Relaxed structures: MgO

In MgO, a fraction x of the Mg atoms was replaced by Zn. Every composition used one cell of 8 atoms with 4 of these sites, and the atoms and the lattice relaxed.

MgO (Fm-3m), relaxed in revPBE+D3(BJ) (GPAW):
{"group": "Fm-3m", "cell": {"a": 4.198}, "sites": [["Mg", "4a", 0, 0, 0], ["O", "4b", 0, 0, 0.5]]}

MgO (Fm-3m), relaxed in WC (SIESTA):
{"group": "Fm-3m", "cell": {"a": 4.244}, "sites": [["Mg", "4a", 0, 0, 0], ["O", "4b", 0, 0, 0.5]]}

Mg3ZnO4 (Pm-3m), relaxed in WC (SIESTA):
{"group": "Pm-3m", "cell": {"a": 4.249}, "sites": [["Mg", "3c", 0, 0.5, 0.5], ["O", "1b", 0.5, 0.5, 0.5], ["O", "3d", 0, 0, 0.5], ["Zn", "1a", 0, 0, 0]]}

MgZnO2 (P4/mmm), relaxed in revPBE+D3(BJ) (GPAW):
{"group": "P4/mmm", "cell": {"a": 3.005, "c": 4.242}, "sites": [["Mg", "1d", 0.5, 0.5, 0.5], ["O", "1b", 0, 0, 0.5], ["O", "1c", 0.5, 0.5, 0], ["Zn", "1a", 0, 0, 0]]}

MgZn3O4 (Pm-3m), relaxed in WC (SIESTA):
{"group": "Pm-3m", "cell": {"a": 4.257}, "sites": [["Mg", "1b", 0.5, 0.5, 0.5], ["O", "1a", 0, 0, 0], ["O", "3c", 0, 0.5, 0.5], ["Zn", "3d", 0, 0, 0.5]]}

ZnO (Fm-3m), relaxed in revPBE+D3(BJ) (GPAW):
{"group": "Fm-3m", "cell": {"a": 4.288}, "sites": [["O", "4b", 0, 0, 0.5], ["Zn", "4a", 0, 0, 0]]}
